Relaxed structures: YAs

Hydrostatic pressure was applied to YAs. The atoms and the lattice relaxed at each pressure.

YAs (Fm-3m), at 1.5 GPa, relaxed in PBE (GPAW):
{"group": "Fm-3m", "cell": {"a": 5.784}, "sites": [["As", "4b", 0, 0, 0.5], ["Y", "4a", 0, 0, 0]]}

YAs (Fm-3m), at 3 GPa, relaxed in PBE (GPAW):
{"group": "Fm-3m", "cell": {"a": 5.751}, "sites": [["As", "4b", 0, 0, 0.5], ["Y", "4a", 0, 0, 0]]}

YAs (Fm-3m), at 4.5 GPa, relaxed in PBE (GPAW):
{"group": "Fm-3m", "cell": {"a": 5.719}, "sites": [["As", "4b", 0, 0, 0.5], ["Y", "4a", 0, 0, 0]]}
